Relaxed structures: RuNiAl2

In RuNiAl2, every Ru atom was replaced by Mo or W. Each began in the structure of RuNiAl2, and the atoms and the lattice relaxed within its symmetry.

RuNiAl2 (Fm-3m), relaxed in PBE (VASP):
{"group": "Fm-3m", "cell": {"a": 5.898}, "sites": [["Al", "8c", 0.25, 0.25, 0.25], ["Ni", "4a", 0, 0, 0], ["Ru", "4b", 0, 0, 0.5]]}

MoNiAl2 (Fm-3m), relaxed in r2SCAN (GPAW):
{"group": "Fm-3m", "cell": {"a": 5.996}, "sites": [["Al", "8c", 0.25, 0.25, 0.25], ["Mo", "4b", 0, 0, 0.5], ["Ni", "4a", 0, 0, 0]]}
